Relaxed structures: Eu2Ir3Pt

Superlattices of Eu2Ir3Pt and Ba2Ir3Pt were built with (10-10) interfaces. Each has n planes of Eu and then n of Ba, and n was varied. Indices refer to the conventional cell of the ordered crystal (R-3m). On the cubic axes of the simpler crystal in which Ir and Pt aren't told apart, (10-10) is of the type {211}. Each stands free: its atoms and lattice relaxed, so the two kinds of layer share one in-plane lattice. The two pure crystals are given unstrained, in the same structure.

Eu2Ir3Pt (R-3m), spin-polarized, relaxed in SOGGA (VASP):
{"group": "R-3m", "cell": {"a": 5.322, "c": 13.128}, "sites": [["Eu", "6c", 0, 0, 0.1239], ["Ir", "9e", 0, 0.5, 0], ["Pt", "3b", 0, 0, 0.5]]}

Ba2Ir3Pt (R-3m), relaxed in SOGGA (VASP):
{"group": "R-3m", "cell": {"a": 5.448, "c": 13.687}, "sites": [["Ba", "6c", 0, 0, 0.124], ["Ir", "9e", 0, 0.5, 0], ["Pt", "3b", 0, 0, 0.5]]}
